Relaxed structures: InSe

The crystal structure of InSe was changed from R3m to I4/mmm or C2/m. The composition was held, and the atoms and the lattice relaxed within each structure's symmetry.

InSe (I4/mmm), relaxed in rev-vdW-DF2 (Quantum ESPRESSO):
{"group": "I4/mmm", "cell": {"a": 4.185, "c": 11.496}, "sites": [["In", "4e", 0, 0, 0.124], ["Se", "4e", 0, 0, 0.3571]]}
